Relaxed structures: VCoSi

In VCoSi, a fraction x of the Si atoms was replaced by Ge. Every composition used one cell of 12 atoms with 4 of these sites, and the atoms and the lattice relaxed.

V2Co2SiGe (P-4m2), relaxed in PBEsol (VASP):
{"group": "P-4m2", "cell": {"a": 3.82, "c": 5.406}, "sites": [["Co", "2g", 0, 0.5, 0.2442], ["Ge", "1c", 0.5, 0.5, 0.5], ["Si", "1a", 0, 0, 0], ["V", "1b", 0.5, 0.5, 0], ["V", "1d", 0, 0, 0.5]]}
